Relaxed structures: LaYAl2O6

The Y and La atoms of LaYAl2O6 were arranged in different patterns on the sites that they share. All patterns used one cell of 20 atoms with 4 of these sites, and the atoms and the lattice relaxed.

LaYAl2O6 (Pmma), Pmma order with 67% unlike pairs, unstable to distortion according to a learned potential, relaxed in PBEsol (Quantum ESPRESSO):
{"group": "Pmma", "cell": {"a": 7.461, "b": 5.28, "c": 5.321}, "sites": [["Al", "2a", 0, 0, 0], ["Al", "2d", 0, 0.5, 0.5], ["La", "2e", 0.25, 0, 0.4957], ["O", "2e", 0.25, 0, 0.938], ["O", "2f", 0.25, 0.5, 0.5828], ["O", "8l", 0.0392, 0.2555, 0.2453], ["Y", "2f", 0.25, 0.5, 0.0097]]}

LaYAl2O6 (Pmma), Pmma order with 33% unlike pairs, unstable to distortion according to a learned potential, relaxed in r2SCAN (VASP):
{"group": "Pmma", "cell": {"a": 5.282, "b": 7.491, "c": 5.316}, "sites": [["Al", "4k", 0.25, 0.243, 0.7522], ["La", "2f", 0.25, 0.5, 0.2438], ["O", "2e", 0.25, 0, 0.8283], ["O", "2f", 0.25, 0.5, 0.6933], ["O", "4g", 0, 0.2776, 0], ["O", "4h", 0, 0.2052, 0.5], ["Y", "2e", 0.25, 0, 0.2551]]}

LaYAl2O6 (Pmma), Pmma order with 33% unlike pairs, unstable to distortion according to a learned potential, relaxed in PBEsol (Quantum ESPRESSO):
{"group": "Pmma", "cell": {"a": 5.274, "b": 7.483, "c": 5.314}, "sites": [["Al", "4k", 0.25, 0.2433, 0.7523], ["La", "2f", 0.25, 0.5, 0.2429], ["O", "2e", 0.25, 0, 0.8332], ["O", "2f", 0.25, 0.5, 0.6895], ["O", "4g", 0, 0.2805, 0], ["O", "4h", 0, 0.2025, 0.5], ["Y", "2e", 0.25, 0, 0.2572]]}
